Computed properties of SnGe3Te8 (P-4)

This crystal was modelled from SnGe3Se8 (P-4; itself made from GeSe2 by substitution) by replacing Se by Te.

Method
The geometry is from PBEsol (our DFT code, 420 eV cutoff) under symmetry constraints. Single-point runs followed with the hybrid HSE06 (VASP) and MVS (VASP). Values from the machine-learned potential PET-MAD-S 1.6 follow a separate relaxation.

Computing times, on virtual CPUs of a shared Intel Xeon server
Method | k-points | One run
PBEsol (our DFT code) | 4×4×2 | 66 s on 1 CPU
MVS (VASP) | 4×4×2 | not given
HSE06 (VASP) | 2×2×1 | not given
PET-MAD-S 1.6 | n/a | under 1 s on 1 CPU
One run is the wall time to compute the 12-atom cell from scratch, at fixed geometry with those k-points, plus any analysis of its bands, orbitals and charges, which differs between methods.

Spin-orbit coupling is left out of the properties listed below, though the crystal holds Te. MVS is the meta-GGA “made very simple”, a forerunner of SCAN.

Structure
data_SnGe3Te8
_symmetry_space_group_name_H-M 'P-4'
_symmetry_Int_Tables_number 81
_cell_length_a 5.95
_cell_length_b 5.95
_cell_length_c 11.233
_cell_angle_alpha 90
_cell_angle_beta 90
_cell_angle_gamma 90
loop_
_atom_site_label
_atom_site_fract_x
_atom_site_fract_y
_atom_site_fract_z
Ge1 0 0.5 0.2436
Ge2 0 0 0
Te1 0.2291 0.2121 0.3687
Te2 0.722 0.2557 0.1193
Sn1 0.5 0.5 0.5

Sn has 4 Te at 2.78 Å; Ge has 4 Te at 2.60 to 2.62 Å.

Properties
Property | Method and value
Band gap (eV) | PBEsol gives 0.00, HSE06 gives 0.51, MVS gives 0.63
Formation energy (eV/atom) | PBEsol gives 0.022, PET-MAD-S 1.6 gives −0.075
Volume per atom (Å³) | PBEsol gives 33.14, PET-MAD-S 1.6 gives 36.16
Bulk modulus (GPa) | PET-MAD-S 1.6 gives 15
Harmonic-mean electron mass (m_e) | MVS gives 0.322
Harmonic-mean hole mass (m_e) | MVS gives 0.34
Highest TO phonon at Γ (cm⁻¹) | PBEsol gives 241, PET-MAD-S 1.6 gives 251

It has no band gap in PBEsol.

Stability
At 0 K, PBEsol finds a vibration that is very soft or unstable. In PBEsol it is unstable against its elements.